Relaxed structures: GaAl2B2N5

A uniaxial stress strained GaAl2B2N5 along [001]. Positive strain is tensile. Indices refer to the conventional cell of the ordered crystal (Cm). The atoms and the rest of the lattice relaxed, so that the only stress is the imposed one.

GaAl2B2N5 (Cm), -2% uniaxial strain along [001], relaxed in PBEsol (VASP):
{"group": "Cm", "cell": {"a": 15.029, "b": 2.892, "c": 4.1, "beta": 105.83}, "sites": [["Al", "2a", 0.201, 0, 0.1995], ["Al", "2a", 0.3974, 0, 0.3993], ["B", "2a", 0.1059, 0.5, 0.6126], ["B", "2a", 0.2945, 0.5, 0.8025], ["Ga", "2a", 0.0015, 0, 0.0044], ["N", "2a", 0.0137, 0.5, 0.7188], ["N", "2a", 0.1035, 0, 0.3992], ["N", "2a", 0.1998, 0.5, 0.9097], ["N", "2a", 0.2994, 0, 0.5937], ["N", "2a", 0.3832, 0.5, 0.1103]]}

GaAl2B2N5 (Cm), -1% uniaxial strain along [001], relaxed in PBEsol (VASP):
{"group": "Cm", "cell": {"a": 14.995, "b": 2.882, "c": 4.142, "beta": 106.02}, "sites": [["Al", "2a", 0.2009, 0, 0.1996], ["Al", "2a", 0.3975, 0, 0.399], ["B", "2a", 0.1059, 0.5, 0.6126], ["B", "2a", 0.2946, 0.5, 0.8026], ["Ga", "2a", 0.0014, 0, 0.0042], ["N", "2a", 0.0137, 0.5, 0.7193], ["N", "2a", 0.1035, 0, 0.3992], ["N", "2a", 0.1998, 0.5, 0.9094], ["N", "2a", 0.2995, 0, 0.5939], ["N", "2a", 0.3832, 0.5, 0.1102]]}

GaAl2B2N5 (Cm), +1% uniaxial strain along [001], relaxed in PBEsol (VASP):
{"group": "Cm", "cell": {"a": 14.933, "b": 2.865, "c": 4.225, "beta": 106.4}, "sites": [["Al", "2a", 0.2009, 0, 0.1997], ["Al", "2a", 0.3976, 0, 0.3985], ["B", "2a", 0.1058, 0.5, 0.6127], ["B", "2a", 0.2947, 0.5, 0.8028], ["Ga", "2a", 0.0013, 0, 0.0035], ["N", "2a", 0.0137, 0.5, 0.7201], ["N", "2a", 0.1034, 0, 0.3993], ["N", "2a", 0.1998, 0.5, 0.9089], ["N", "2a", 0.2998, 0, 0.5943], ["N", "2a", 0.3831, 0.5, 0.1101]]}

GaAl2B2N5 (Cm), +2% uniaxial strain along [001], relaxed in PBEsol (VASP):
{"group": "Cm", "cell": {"a": 14.905, "b": 2.857, "c": 4.267, "beta": 106.59}, "sites": [["Al", "2a", 0.2009, 0, 0.1998], ["Al", "2a", 0.3976, 0, 0.3983], ["B", "2a", 0.1057, 0.5, 0.6128], ["B", "2a", 0.2948, 0.5, 0.803], ["Ga", "2a", 0.0013, 0, 0.0032], ["N", "2a", 0.0137, 0.5, 0.7204], ["N", "2a", 0.1033, 0, 0.3994], ["N", "2a", 0.1998, 0.5, 0.9086], ["N", "2a", 0.2999, 0, 0.5945], ["N", "2a", 0.3831, 0.5, 0.1101]]}

GaAl2B2N5 (Cm), +2% uniaxial strain along [001], other dimensions held, relaxed in PBEsol (VASP):
{"group": "Cm", "cell": {"a": 14.987, "b": 2.873, "c": 4.267, "beta": 106.52}, "sites": [["Al", "2a", 0.2008, 0, 0.2], ["Al", "2a", 0.3975, 0, 0.398], ["B", "2a", 0.1057, 0.5, 0.6131], ["B", "2a", 0.2948, 0.5, 0.8034], ["Ga", "2a", 0.0014, 0, 0.003], ["N", "2a", 0.0137, 0.5, 0.7203], ["N", "2a", 0.1033, 0, 0.3992], ["N", "2a", 0.1998, 0.5, 0.9089], ["N", "2a", 0.2999, 0, 0.5942], ["N", "2a", 0.3832, 0.5, 0.11]]}
